Relaxed structures: LaCoGe3

Films of LaCoGe3 with (100) faces were cut to different thicknesses. Each has the bulk's composition, and bare surfaces. The in-plane lattice was held at the bulk's, and all atoms relaxed.

LaCoGe3 (I4mm), relaxed in r2SCAN+rVV10:
{"group": "I4mm", "cell": {"a": 4.327, "c": 9.807}, "sites": [["Co", "2a", 0, 0, 0.6678], ["Ge", "2a", 0, 0, 0.4347], ["Ge", "4b", 0, 0.5, 0.2609], ["La", "2a", 0, 0, 0.0031]]}

The (100) surface of LaCoGe3 (I4mm), 4.3 Å film, relaxed in r2SCAN:
10
Lattice="4.3426 0 0 0 9.8459 0 0 0 15.1516" pbc="T T F"
Ge 0 2.294 6.246
Ge 0 7.297 6.411
Ge 2.171 0.743 6.528
La 2.171 4.799 6.563
Co 2.171 8.227 6.802
Co 0 3.304 8.349
Ge 0 5.666 8.623
La 0 9.722 8.589
Ge 2.171 2.374 8.74
Ge 2.171 7.217 8.905

The (100) surface of LaCoGe3 (I4mm), 4.3 Å film, relaxed in PBEsol:
10
Lattice="4.3032 0 0 0 9.7774 0 0 0 15.1516" pbc="T T F"
Ge 0 2.286 6.205
Ge 0 7.233 6.448
Ge 2.152 0.733 6.478
La 2.152 4.764 6.611
Co 2.152 8.182 6.847
Co 0 3.293 8.305
La 0 9.653 8.541
Ge 2.152 2.345 8.704
Ge 0 5.622 8.674
Ge 2.152 7.174 8.947

The (100) surface of LaCoGe3 (I4mm), 4.3 Å film, relaxed in r2SCAN+rVV10:
10
Lattice="4.3266 0 0 0 9.8069 0 0 0 15.1516" pbc="T T F"
Ge 0 2.284 6.237
Ge 0 7.27 6.41
Ge 2.163 0.739 6.521
La 2.163 4.777 6.559
Co 2.163 8.197 6.812
Co 0 3.294 8.34
Ge 0 5.642 8.63
La 0 9.681 8.593
Ge 2.163 2.367 8.741
Ge 2.163 7.187 8.914

The (100) surface of LaCoGe3 (I4mm), 6.5 Å film, relaxed in r2SCAN:
15
Lattice="4.3426 0 0 0 9.8459 0 0 0 17.3032" pbc="T T F"
Ge 2.171 0.727 6.415
Ge 0 2.346 6.435
Ge 0 7.339 6.415
La 2.171 4.843 6.587
Co 2.171 8.241 6.651
Ge 2.171 2.278 8.652
Co 0 3.235 8.652
Ge 0 5.536 8.652
Ge 2.171 7.207 8.652
La 0 9.756 8.652
La 2.171 4.843 10.716
Co 2.171 8.241 10.652
Ge 2.171 0.727 10.888
Ge 0 2.346 10.868
Ge 0 7.339 10.888

The (100) surface of LaCoGe3 (I4mm), 6.5 Å film, relaxed in PBEsol:
15
Lattice="4.3032 0 0 0 9.7774 0 0 0 17.3032" pbc="T T F"
Ge 2.152 0.719 6.42
Ge 0 2.345 6.444
Ge 0 7.281 6.438
La 2.152 4.794 6.617
Co 2.152 8.185 6.653
Ge 2.152 2.261 8.652
Co 0 3.218 8.652
Ge 0 5.505 8.652
Ge 2.152 7.156 8.652
La 0 9.694 8.652
La 2.152 4.794 10.687
Co 2.152 8.185 10.65
Ge 2.152 0.719 10.883
Ge 0 2.345 10.86
Ge 0 7.281 10.865

The (100) surface of LaCoGe3 (I4mm), 6.5 Å film, relaxed in r2SCAN+rVV10:
15
Lattice="4.3266 0 0 0 9.8069 0 0 0 17.3032" pbc="T T F"
Ge 2.163 0.726 6.416
Ge 0 2.338 6.436
Ge 0 7.309 6.418
La 2.163 4.817 6.589
Co 2.163 8.209 6.652
Ge 2.163 2.27 8.652
Co 0 3.225 8.652
Ge 0 5.519 8.652
Ge 2.163 7.178 8.652
La 0 9.717 8.652
La 2.163 4.817 10.714
Co 2.163 8.209 10.651
Ge 2.163 0.726 10.887
Ge 0 2.338 10.867
Ge 0 7.309 10.885

The (100) surface of LaCoGe3 (I4mm), 8.6 Å film, relaxed in r2SCAN:
20
Lattice="4.3426 0 0 0 9.8459 0 0 0 19.4548" pbc="T T F"
Ge 2.171 0.701 6.389
Ge 0 2.339 6.408
Ge 0 7.349 6.401
La 2.171 4.904 6.579
Co 2.171 8.248 6.682
Ge 2.171 2.319 8.576
Co 0 3.237 8.634
Ge 0 5.526 8.609
La 0 9.772 8.638
Ge 2.171 7.249 8.696
Ge 2.171 0.603 10.846
Ge 0 2.326 10.758
La 2.171 4.849 10.817
Co 2.171 8.16 10.821
Ge 0 7.242 10.879
Co 0 3.325 12.773
La 0 9.827 12.876
Ge 2.171 7.262 13.047
Ge 2.171 2.426 13.053
Ge 0 5.624 13.066

The (100) surface of LaCoGe3 (I4mm), 8.6 Å film, relaxed in PBEsol:
20
Lattice="4.3032 0 0 0 9.7774 0 0 0 19.4548" pbc="T T F"
Ge 2.152 0.695 6.405
Ge 0 2.337 6.428
Ge 0 7.283 6.432
La 2.152 4.856 6.624
Co 2.152 8.189 6.692
Ge 2.152 2.301 8.591
Co 0 3.223 8.639
Ge 0 5.5 8.63
La 0 9.7 8.641
Ge 2.152 7.2 8.706
Ge 0 2.311 10.749
Ge 2.152 0.612 10.825
La 2.152 4.811 10.814
Co 2.152 8.111 10.815
Ge 0 7.19 10.864
Co 0 3.3 12.763
La 0 9.745 12.831
Ge 2.152 2.394 13.023
Ge 2.152 7.226 13.027
Ge 0 5.584 13.05

The (100) surface of LaCoGe3 (I4mm), 8.6 Å film, relaxed in r2SCAN+rVV10:
20
Lattice="4.3266 0 0 0 9.8069 0 0 0 19.4548" pbc="T T F"
Ge 2.163 0.703 6.393
Ge 0 2.332 6.414
Ge 0 7.317 6.404
La 2.163 4.875 6.585
Co 2.163 8.216 6.684
Ge 2.163 2.309 8.586
Co 0 3.227 8.637
Ge 0 5.51 8.614
La 0 9.73 8.64
Ge 2.163 7.22 8.698
Ge 2.163 0.607 10.841
Ge 0 2.316 10.757
La 2.163 4.826 10.815
Co 2.163 8.13 10.817
Ge 0 7.212 10.869
Co 0 3.312 12.771
La 0 9.779 12.87
Ge 2.163 7.236 13.041
Ge 2.163 2.414 13.051
Ge 0 5.606 13.062
